Relaxed structures: Hf7ZrN8

One point defect at a time was put into Hf7ZrN8: N vacancy (site 1 of 4); Hf vacancy (site 1 of 4); Hf vacancy (site 4 of 4). The perfect cell has 32 atoms. Its lattice was held, and the atoms relaxed.

Hf7ZrN8 (P-1), relaxed in r2SCAN:
{"group": "P-1", "cell": {"a": 3.206, "b": 7.169, "c": 8.48, "alpha": 90.02, "beta": 100.9, "gamma": 102.92}, "sites": [["Hf", "1d", 0.5, 0, 0], ["Hf", "2i", 0.0003, 0.7484, 0.2517], ["Hf", "2i", 0.2478, 0.8708, 0.6251], ["Hf", "2i", 0.2496, 0.3749, 0.1242], ["N", "2i", 0.125, 0.062, 0.1878], ["N", "2i", 0.1289, 0.5635, 0.6942], ["N", "2i", 0.372, 0.1804, 0.5637], ["N", "2i", 0.3761, 0.6881, 0.0635], ["Zr", "1h", 0.5, 0.5, 0.5]]}

Hf7ZrN8 (P-1), relaxed in PBEsol:
{"group": "P-1", "cell": {"a": 3.189, "b": 7.128, "c": 8.432, "alpha": 90.0, "beta": 100.9, "gamma": 102.92}, "sites": [["Hf", "1d", 0.5, 0, 0], ["Hf", "2i", 0.0005, 0.7492, 0.2511], ["Hf", "2i", 0.2486, 0.8723, 0.6251], ["Hf", "2i", 0.2497, 0.3748, 0.1244], ["N", "2i", 0.125, 0.0624, 0.1876], ["N", "2i", 0.128, 0.5632, 0.6926], ["N", "2i", 0.3729, 0.1826, 0.5633], ["N", "2i", 0.3758, 0.6878, 0.0633], ["Zr", "1h", 0.5, 0.5, 0.5]]}

A neutral N vacancy (site 1 of 4) in Hf7ZrN8 (P-1), 32-atom cell, relaxed in r2SCAN:
31
Lattice="0 -6.4122 0 6.9872 -1.603 0.0011 0.369 1.603 8.3193" pbc="T T T"
N 2.193 -4.804 0.523
N 2.174 -1.606 0.555
Hf 4.394 -4.819 1.018
Hf 4.381 -1.598 1.009
N 6.619 -4.809 1.559
N 6.619 -1.603 1.56
Hf 1.865 -3.194 2.103
Hf 1.878 -0.006 2.117
N 4.078 -6.407 2.53
N 4.062 -3.212 2.548
Hf 6.227 -3.198 3.135
Hf 6.209 -6.419 3.151
N 1.396 -4.791 3.609
N 1.406 -1.618 3.62
Zr 3.671 -1.602 4.145
Zr 3.665 -4.802 4.16
N 5.95 -4.792 4.685
N 5.932 -1.618 4.688
Hf 1.148 -3.209 5.212
Hf 1.098 0.001 5.207
N 3.306 -3.205 5.774
Hf 5.54 -6.415 6.234
Hf 5.487 -3.206 6.212
N 0.723 -4.79 6.761
N 0.705 -1.624 6.766
Hf 2.949 -4.818 7.297
Hf 2.957 -1.604 7.286
N 5.18 -4.79 7.808
N 5.191 -1.625 7.817
Hf 0.377 -3.214 8.302
Hf 0.39 0.008 8.291

A neutral N vacancy (site 1 of 4) in Hf7ZrN8 (P-1), 32-atom cell, relaxed in PBEsol:
31
Lattice="0 -6.3776 0 6.9477 -1.5944 0.0004 0.3661 1.5944 8.2715" pbc="T T T"
N 2.184 -4.779 0.518
N 2.174 -1.598 0.531
Hf 4.379 -4.791 1.019
Hf 4.366 -1.591 1.019
N 6.581 -4.783 1.551
N 6.582 -1.594 1.551
Hf 1.843 -3.18 2.083
Hf 1.856 -0.004 2.086
N 4.043 -6.374 2.54
N 4.035 -3.193 2.544
Hf 6.188 -6.383 3.122
Hf 6.2 -3.184 3.118
N 1.411 -4.774 3.6
N 1.423 -1.601 3.607
Zr 3.651 -4.757 4.118
Zr 3.66 -1.612 4.11
N 5.894 -4.776 4.657
N 5.877 -1.598 4.662
Hf 1.126 -3.191 5.179
Hf 1.061 -0.003 5.165
N 3.288 -3.188 5.729
Hf 5.538 -6.376 6.208
Hf 5.468 -3.189 6.184
N 0.735 -4.778 6.717
N 0.718 -1.603 6.724
Hf 2.921 -4.77 7.267
Hf 2.934 -1.617 7.261
N 5.129 -4.775 7.757
N 5.142 -1.605 7.762
Hf 0.368 -3.194 8.252
Hf 0.376 0.007 8.252

A neutral Hf vacancy (site 1 of 4) in Hf7ZrN8 (P-1), 32-atom cell, relaxed in r2SCAN:
31
Lattice="0 -6.4122 0 6.9872 -1.603 0.0011 0.369 1.603 8.3193" pbc="T T T"
N 2.209 -4.813 0.508
N 2.19 -1.602 0.514
Hf 4.447 -1.613 0.98
Hf 4.413 -4.805 1.129
N 6.651 -4.833 1.538
N 6.653 -1.58 1.551
Hf 1.857 -6.41 2.092
Hf 1.856 -3.207 2.084
N 4.033 -6.442 2.569
N 4.027 -3.176 2.589
Hf 6.228 -3.209 3.027
Hf 6.192 -6.402 3.183
N 1.434 -4.808 3.647
N 1.432 -1.599 3.645
Zr 3.732 -4.836 4.217
Zr 3.731 -1.577 4.203
N 5.947 -4.742 4.631
N 5.914 -1.669 4.621
Hf 1.052 -3.23 5.221
Hf 1 0.032 5.212
N 3.188 -0.01 5.746
N 3.282 -3.203 5.772
Hf 5.507 -3.209 6.229
N 0.839 -4.802 6.783
N 0.753 -1.605 6.756
Hf 3.059 -4.843 7.274
Hf 3.021 -1.577 7.271
N 5.138 -1.672 7.845
N 5.163 -4.743 7.855
Hf 7.298 -1.573 8.248
Hf 7.298 -4.836 8.275

A neutral Hf vacancy (site 1 of 4) in Hf7ZrN8 (P-1), 32-atom cell, relaxed in PBEsol:
31
Lattice="0 -6.3776 0 6.9477 -1.5944 0.0004 0.3661 1.5944 8.2715" pbc="T T T"
N 2.199 -4.786 0.506
N 2.183 -1.594 0.51
Hf 4.415 -1.6 0.978
Hf 4.385 -4.781 1.111
N 6.601 -4.803 1.531
N 6.604 -1.574 1.539
Hf 1.84 -6.377 2.077
Hf 1.839 -3.189 2.073
N 4.016 -6.401 2.565
N 4.015 -3.166 2.575
Hf 6.203 -3.19 3.02
Hf 6.172 -6.372 3.159
N 1.433 -4.783 3.625
N 1.428 -1.59 3.627
Zr 3.696 -4.808 4.19
Zr 3.699 -1.574 4.174
N 5.897 -4.723 4.607
N 5.868 -1.652 4.602
Hf 1.049 -3.212 5.191
Hf 1.001 0.03 5.18
N 3.27 -3.188 5.731
N 3.187 -0.007 5.707
Hf 5.479 -3.191 6.195
N 0.822 -4.778 6.74
N 0.745 -1.594 6.716
Hf 3.032 -4.814 7.232
Hf 2.993 -1.57 7.225
N 5.135 -4.725 7.803
N 5.112 -1.655 7.798
Hf 7.267 -4.806 8.232
Hf 7.27 -1.566 8.207

A neutral Hf vacancy (site 4 of 4) in Hf7ZrN8 (P-1), 32-atom cell, relaxed in r2SCAN:
31
Lattice="0 -6.4122 0 6.9872 -1.603 0.0011 0.369 1.603 8.3193" pbc="T T T"
Hf 6.87 -6.377 0.01
Hf 6.916 -3.232 0.02
N 2.087 -4.816 0.507
N 2.176 -1.602 0.531
Hf 4.405 -1.606 1.04
N 6.722 -4.804 1.576
N 6.634 -1.603 1.554
Hf 1.924 -6.39 2.081
Hf 1.961 -3.237 2.091
N 4.034 -6.476 2.6
N 4.062 -3.145 2.611
Hf 6.172 -6.382 3.044
Hf 6.178 -3.233 3.069
N 1.429 -4.81 3.623
N 1.45 -1.606 3.614
Zr 3.718 -4.819 4.108
Zr 3.692 -1.599 4.262
N 5.962 -4.789 4.677
N 5.963 -1.625 4.66
Hf 1.134 -3.201 5.201
Hf 1.131 -0.004 5.194
N 3.274 -3.233 5.782
N 3.267 0.028 5.803
Hf 5.482 -6.418 6.136
Hf 5.461 -3.195 6.284
N 0.716 -4.807 6.768
N 0.733 -1.601 6.771
Hf 3.006 -4.781 7.334
Hf 3.005 -1.631 7.349
N 5.154 -4.874 7.731
N 5.184 -1.537 7.74

A neutral Hf vacancy (site 4 of 4) in Hf7ZrN8 (P-1), 32-atom cell, relaxed in PBEsol:
31
Lattice="0 -6.3776 0 6.9477 -1.5944 0.0004 0.3661 1.5944 8.2715" pbc="T T T"
Hf 6.84 -6.346 0.009
Hf 6.884 -3.214 0.02
N 2.091 -4.789 0.506
N 2.17 -1.595 0.528
Hf 4.382 -1.596 1.034
N 6.595 -1.593 1.544
N 6.673 -4.779 1.563
Hf 1.902 -6.355 2.063
Hf 1.939 -3.217 2.075
N 4.015 -6.433 2.592
N 4.04 -3.135 2.597
Hf 6.154 -6.349 3.032
Hf 6.157 -3.212 3.056
N 1.429 -4.783 3.603
N 1.447 -1.597 3.596
Zr 3.687 -4.789 4.089
Zr 3.662 -1.593 4.224
N 5.908 -4.765 4.645
N 5.906 -1.613 4.635
Hf 1.12 -3.186 5.171
Hf 1.118 -0.002 5.166
N 3.267 -3.21 5.741
N 3.264 0.021 5.754
Hf 5.466 -6.38 6.114
Hf 5.443 -3.182 6.248
N 0.714 -4.781 6.732
N 0.729 -1.593 6.731
Hf 2.977 -4.759 7.285
Hf 2.975 -1.622 7.303
N 5.118 -4.84 7.696
N 5.145 -1.536 7.701
